Relaxed structures: Nb2Zn3Ga

One point defect at a time was put into Nb2Zn3Ga: Zn vacancy; Ga-on-Nb antisite. The perfect cell has 24 atoms. Its lattice was held, and the atoms relaxed.

Nb2Zn3Ga (R-3m), relaxed in r2SCAN:
{"group": "R-3m", "cell": {"a": 4.983, "c": 12.441}, "sites": [["Ga", "3a", 0, 0, 0], ["Nb", "6c", 0, 0, 0.3718], ["Zn", "9d", 0, 0.5, 0.5]]}

Nb2Zn3Ga (R-3m), relaxed in PBEsol:
{"group": "R-3m", "cell": {"a": 4.954, "c": 12.361}, "sites": [["Ga", "3a", 0, 0, 0], ["Nb", "6c", 0, 0, 0.3721], ["Zn", "9d", 0, 0.5, 0.5]]}

Nb2Zn3Ga (R-3m), relaxed in r2SCAN+SOC:
{"group": "R-3m", "cell": {"a": 4.982, "c": 12.442}, "sites": [["Ga", "3a", 0, 0, 0], ["Nb", "6c", 0, 0, 0.3718], ["Zn", "9d", 0, 0.5, 0.5]]}

A neutral Zn vacancy in Nb2Zn3Ga (R-3m), 24-atom cell, relaxed in r2SCAN:
{"group": "C2/m", "cell": {"a": 10.094, "b": 9.965, "c": 7.092, "beta": 91.03}, "sites": [["Ga", "4h", 0, 0.2502, 0.5], ["Ga", "4i", 0.2341, 0.5, 0.9872], ["Nb", "4i", 0.125, 0.5, 0.6172], ["Nb", "4i", 0.1273, 0, 0.6313], ["Nb", "8j", 0.1314, 0.2452, 0.8712], ["Zn", "2a", 0, 0, 0], ["Zn", "4f", 0.25, 0.25, 0.5], ["Zn", "8j", 0.114, 0.3768, 0.2373], ["Zn", "8j", 0.124, 0.1253, 0.2491]]}

A neutral Zn vacancy in Nb2Zn3Ga (R-3m), 24-atom cell, relaxed in PBEsol:
{"group": "C2/m", "cell": {"a": 10.032, "b": 9.907, "c": 7.05, "beta": 91.0}, "sites": [["Ga", "4h", 0, 0.2501, 0.5], ["Ga", "4i", 0.2321, 0.5, 0.9858], ["Nb", "4i", 0.125, 0.5, 0.6165], ["Nb", "4i", 0.1276, 0, 0.6317], ["Nb", "8j", 0.1315, 0.2446, 0.8709], ["Zn", "2a", 0, 0, 0], ["Zn", "4f", 0.25, 0.25, 0.5], ["Zn", "8j", 0.1124, 0.3768, 0.2359], ["Zn", "8j", 0.1243, 0.1253, 0.2491]]}

A neutral Zn vacancy in Nb2Zn3Ga (R-3m), 24-atom cell, relaxed in r2SCAN+SOC:
{"group": "C2/m", "cell": {"a": 10.094, "b": 9.964, "c": 7.092, "beta": 91.04}, "sites": [["Ga", "4h", 0, 0.2502, 0.5], ["Ga", "4i", 0.2341, 0.5, 0.9872], ["Nb", "4i", 0.125, 0.5, 0.6171], ["Nb", "4i", 0.1273, 0, 0.6312], ["Nb", "8j", 0.1314, 0.2452, 0.8711], ["Zn", "2a", 0, 0, 0], ["Zn", "4f", 0.25, 0.25, 0.5], ["Zn", "8j", 0.114, 0.3768, 0.2373], ["Zn", "8j", 0.124, 0.1254, 0.2491]]}

A neutral Ga-on-Nb antisite in Nb2Zn3Ga (R-3m), 24-atom cell, relaxed in r2SCAN:
{"group": "R3m", "cell": {"a": 9.965, "c": 12.441}, "sites": [["Ga", "3a", 0, 0, 0.0013], ["Ga", "3a", 0, 0, 0.6012], ["Ga", "9b", 0.0086, 0.5043, 0.002], ["Nb", "3a", 0, 0, 0.3724], ["Nb", "9b", 0.0011, 0.5006, 0.6273], ["Nb", "9b", 0.0026, 0.5013, 0.3744], ["Zn", "9b", 0.0831, 0.1661, 0.1668], ["Zn", "9b", 0.1682, 0.0841, 0.8371], ["Zn", "18c", 0.0794, 0.4122, 0.1671]]}

A neutral Ga-on-Nb antisite in Nb2Zn3Ga (R-3m), 24-atom cell, relaxed in PBEsol:
{"group": "R3m", "cell": {"a": 9.907, "c": 12.361}, "sites": [["Ga", "3a", 0, 0, 0.0004], ["Ga", "3a", 0, 0, 0.6076], ["Ga", "9b", 0.0091, 0.5046, 0.0018], ["Nb", "3a", 0, 0, 0.3733], ["Nb", "9b", 0.0008, 0.5004, 0.6269], ["Nb", "9b", 0.0019, 0.5009, 0.3742], ["Zn", "9b", 0.0829, 0.1659, 0.1664], ["Zn", "9b", 0.168, 0.084, 0.8361], ["Zn", "18c", 0.0794, 0.4121, 0.167]]}

A neutral Ga-on-Nb antisite in Nb2Zn3Ga (R-3m), 24-atom cell, relaxed in r2SCAN+SOC:
{"group": "R3m", "cell": {"a": 9.964, "c": 12.442}, "sites": [["Ga", "3a", 0, 0, 0.0014], ["Ga", "3a", 0, 0, 0.6], ["Ga", "9b", 0.0085, 0.5043, 0.002], ["Nb", "3a", 0, 0, 0.3722], ["Nb", "9b", 0.0011, 0.5006, 0.6274], ["Nb", "9b", 0.003, 0.5015, 0.3744], ["Zn", "9b", 0.0831, 0.1661, 0.1668], ["Zn", "9b", 0.1682, 0.0841, 0.8374], ["Zn", "18c", 0.0794, 0.4122, 0.167]]}
